Relaxed structures: TaNbC2

Films of TaNbC2 with (11-20) faces were cut to different thicknesses. Each has the bulk's composition, and bare surfaces. The in-plane lattice was held at the bulk's, and all atoms relaxed.

The (11-20) surface of TaNbC2 (P-6m2), 3.7 Å film, relaxed in PBE (GPAW):
8
Lattice="4.4294 0 0 0 6.417 0 0 0 14.8545" pbc="T T F"
C 0.255 5.463 5.975
Ta 2.469 5.567 6.241
C 2.469 0.927 7.177
Nb 0.255 0.877 7.272
Nb 0.255 4.085 7.582
C 2.469 4.135 7.677
Ta 2.469 2.359 8.614
C 0.255 2.255 8.879
